Relaxed structures: La4Te2SeS

One point defect at a time was put into La4Te2SeS: La vacancy (next to 1 S, 2 Se and 3 Te); O interstitial. The perfect cell has 32 atoms. Its lattice was held, and the atoms relaxed.

A neutral La vacancy (next to 1 S, 2 Se and 3 Te) in La4Te2SeS (P2/m), 32-atom cell, relaxed in r2SCAN:
31
Lattice="5.0893 0 7.3249 -7.6088 8.7623 0.0049 -7.6088 -8.7623 0.0049" pbc="T T T"
Te -7.621 -4.398 0.029
Te -15.201 0 0.022
Te -7.621 4.398 0.029
La -10.098 0 2.024
La -2.585 0 2.034
La -6.278 -6.577 2.12
La -2.649 -4.38 2.05
La -6.275 -2.184 2.079
La -6.275 2.184 2.079
La -2.649 4.38 2.05
La -6.278 6.577 2.12
S -12.604 0 3.614
S -5.085 -4.396 3.691
Se -8.869 -2.215 3.674
Se -1.26 -2.176 3.664
S -5.035 0 3.679
Se -8.869 2.215 3.674
Se -1.26 2.176 3.664
S -5.085 4.396 3.691
La -3.857 -6.586 5.257
La -7.544 -4.409 5.296
La -3.837 -2.213 5.26
La -7.54 0 5.256
La -3.837 2.213 5.26
La -7.544 4.409 5.296
La -3.857 6.586 5.257
Te -6.339 -2.176 7.33
Te 1.257 -2.137 7.298
Te -2.481 0 7.299
Te 1.257 2.137 7.298
Te -6.339 2.176 7.33

A neutral La vacancy (next to 1 S, 2 Se and 3 Te) in La4Te2SeS (P2/m), 32-atom cell, relaxed in PBEsol:
31
Lattice="5.0048 0 7.2215 -7.4836 8.6212 0.0056 -7.4836 -8.6212 0.0056" pbc="T T T"
Te -7.495 -4.328 0.029
Te -11.241 -2.144 0.011
Te -14.952 0 0.023
Te -11.241 2.144 0.011
Te -7.495 4.328 0.029
La -2.598 -4.294 2.011
La -6.176 -2.153 2.046
La -9.927 0 1.982
La -2.541 0 2.006
La -6.176 2.153 2.046
La -2.598 4.294 2.011
La -6.179 -6.471 2.086
La -6.179 6.471 2.086
S -4.996 -4.322 3.638
Se -8.729 -2.182 3.619
Se -1.233 -2.124 3.633
S -12.395 0 3.567
S -4.959 0 3.628
Se -1.233 2.124 3.633
Se -8.729 2.182 3.619
S -4.996 4.322 3.638
La -3.793 -6.477 5.191
La -7.421 -4.336 5.229
La -3.776 -2.171 5.197
La -7.421 0 5.192
La -3.776 2.171 5.197
La -7.421 4.336 5.229
La -3.793 6.477 5.191
Te 1.219 -2.077 7.18
Te -2.409 0 7.181
Te 1.219 2.077 7.18

A neutral O interstitial in La4Te2SeS (P2/m), 32-atom cell, relaxed in r2SCAN:
33
Lattice="5.0893 0 7.3249 -7.6088 8.7623 0.0049 -7.6088 -8.7623 0.0049" pbc="T T T"
Te -7.503 -4.366 0.032
Te -7.503 -0.015 0.032
Te -11.333 2.211 0.104
Te -3.725 2.17 0.099
Te -7.593 4.442 0.066
Te -7.593 8.701 0.066
La -6.268 -6.641 2.107
La -2.621 -4.195 2.141
La -6 -2.191 2.127
La -2.621 -0.187 2.141
La -10.108 -0.025 2.087
La -6.268 2.26 2.107
La -2.499 4.406 2.083
La -6.087 6.572 2.081
O -3.741 -2.191 2.852
Se -8.665 -2.191 3.653
Se -0.941 -2.191 3.741
S -12.584 0 3.683
Se -8.866 2.225 3.661
Se -1.257 2.156 3.656
S -4.975 4.381 3.678
S -5.114 -4.569 3.781
S -5.114 0.187 3.781
La -3.733 -2.191 5.178
La -3.69 6.572 5.17
La -3.771 -6.64 5.315
La -7.544 -4.432 5.345
La -7.544 0.051 5.345
La 0.168 0.084 5.283
La -3.771 2.259 5.315
La -7.44 4.297 5.288
Te 1.402 -2.191 7.103
Te -6.197 -2.191 7.279

A neutral O interstitial in La4Te2SeS (P2/m), 32-atom cell, relaxed in PBEsol:
33
Lattice="5.0048 0 7.2215 -7.4836 8.6212 0.0056 -7.4836 -8.6212 0.0056" pbc="T T T"
Te -7.378 -4.291 0.028
Te -7.378 -0.019 0.028
Te -3.659 2.135 0.091
Te -11.142 2.175 0.097
Te -7.474 4.374 0.068
Te -7.474 8.558 0.068
La -9.939 -0.019 2.047
La -2.456 4.33 2.042
La -5.997 6.466 2.049
La -6.158 -6.529 2.065
La -2.575 -4.141 2.102
La -5.92 -2.155 2.091
La -2.575 -0.17 2.102
La -6.158 2.218 2.065
O -3.682 -2.155 2.806
Se -8.536 -2.155 3.604
S -12.372 0.003 3.632
Se -1.229 2.125 3.604
Se -8.712 2.186 3.61
S -4.889 4.308 3.626
S -5.027 -4.488 3.733
Se -0.939 -2.155 3.694
S -5.027 0.177 3.733
La -3.677 -2.155 5.116
La -3.639 6.466 5.11
La -3.705 -6.529 5.248
La 0.17 0.078 5.214
La -3.705 2.218 5.248
La -7.314 4.232 5.219
La -7.42 -4.354 5.282
La -7.42 0.043 5.282
Te 1.374 -2.155 7.015
Te -6.096 -2.155 7.185
